Monoclinic Ge8S3Se5 from first principles

The starting structure is that of GeSe (Fm-3m), with 3/8 of the Se replaced by S in one ordered arrangement.

Method
GPAW relaxed the cell in PBEsol, with GPAW's PBE PAW data sets, plane waves to 550 eV, Gaussian smearing of 0.02 eV. A copy was also relaxed with the machine-learned potential PET-OMAD-S.

Computing times, on virtual CPUs of a shared server
Method | k-points | One run
PBEsol (GPAW) | 4×7×2 | 3 min on 4 CPUs
TPSS (VASP) | 4×7×2 | not given
HSEsol (VASP) | 2×4×1 | not given
PET-OMAD-S | n/a | under 1 s on 1 CPU
One run is the wall time to compute the 16-atom cell from scratch, at fixed geometry with those k-points, plus any analysis of its bands, orbitals and charges, which differs between methods.

A machine-learned potential finds that this structure, once disturbed, distorts and gains at least 30 meV per atom. The formation energy's elemental references include the S8 molecule. A review of the runs doubts the band gap from HSEsol (VASP), as the step to a band edge, which was taken from another method's bands, may not hold here.

Structure
{"space_group": "P2/m (No. 10)", "abc_angstrom": [6.711, 3.869, 12.849], "angles": [90, 100.06, 90], "sites": [["S", "1a", 0, 0, 0], ["S", "2m", 0.7491, 0, 0.2456], ["Ge", "2m", 0.1178, 0, 0.3722], ["Ge", "2n", 0.629, 0.5, 0.3696], ["Ge", "2m", 0.3738, 0, 0.1241], ["Ge", "2n", 0.8754, 0.5, 0.1232], ["Se", "1g", 0.5, 0, 0.5], ["Se", "2n", 0.2493, 0.5, 0.2491], ["Se", "1f", 0, 0.5, 0.5], ["Se", "1e", 0.5, 0.5, 0]]}

Properties
Method | Formation energy (eV/atom) | Volume per atom (Å³) | Bulk modulus (GPa)
PBEsol | −0.257 | 20.53 | n/a
PET-OMAD-S | −0.246 | 20.57 | 64

It has no band gap in PBEsol.

Stability
At 0 K, PET-OMAD-S finds it unstable, with imaginary vibration at the zone centre (down to 107i cm⁻¹).